Relaxed structures: TiSi2C3

In TiSi2C3, every Si atom was replaced by Ge or Sn. Each began in the structure of TiSi2C3, and the atoms and the lattice relaxed within its symmetry.

TiGe2C3 (P63mc), relaxed in PBEsol (VASP):
{"group": "P6_3mc", "cell": {"a": 3.247, "c": 16.103}, "sites": [["C", "2a", 0, 0, 0.3745], ["C", "2b", "1/3", "2/3", 0.0384], ["C", "2b", "1/3", "2/3", 0.711], ["Ge", "2a", 0, 0, 0.4991], ["Ge", "2b", "1/3", "2/3", 0.8339], ["Ti", "2b", "1/3", "2/3", 0.1662]]}

TiSn2C3 (P63mc), relaxed in PBEsol (VASP):
{"group": "P6_3mc", "cell": {"a": 3.494, "c": 16.874}, "sites": [["C", "2a", 0, 0, 0.3749], ["C", "2b", "1/3", "2/3", 0.048], ["C", "2b", "1/3", "2/3", 0.6993], ["Sn", "2a", 0, 0, 0.0042], ["Sn", "2b", "1/3", "2/3", 0.8293], ["Ti", "2b", "1/3", "2/3", 0.1673]]}

TiGe2C3 (P63mc), held on the lattice of TiSi2C3, relaxed in r2SCAN (our DFT code):
{"group": "P6_3mc", "cell": {"a": 3.145, "c": 15.746}, "sites": [["C", "2a", 0, 0, 0.3749], ["C", "2b", "1/3", "2/3", 0.038], ["C", "2b", "1/3", "2/3", 0.712], ["Ge", "2a", 0, 0, 0.4986], ["Ge", "2b", "1/3", "2/3", 0.834], ["Ti", "2b", "1/3", "2/3", 0.1656]]}

TiGe2C3 (P63mc), held on the lattice of TiSi2C3, relaxed in PBEsol (VASP):
{"group": "P6_3mc", "cell": {"a": 3.138, "c": 15.716}, "sites": [["C", "2a", 0, 0, 0.375], ["C", "2b", "1/3", "2/3", 0.0382], ["C", "2b", "1/3", "2/3", 0.7118], ["Ge", "2a", 0, 0, 0.4989], ["Ge", "2b", "1/3", "2/3", 0.834], ["Ti", "2b", "1/3", "2/3", 0.1653]]}
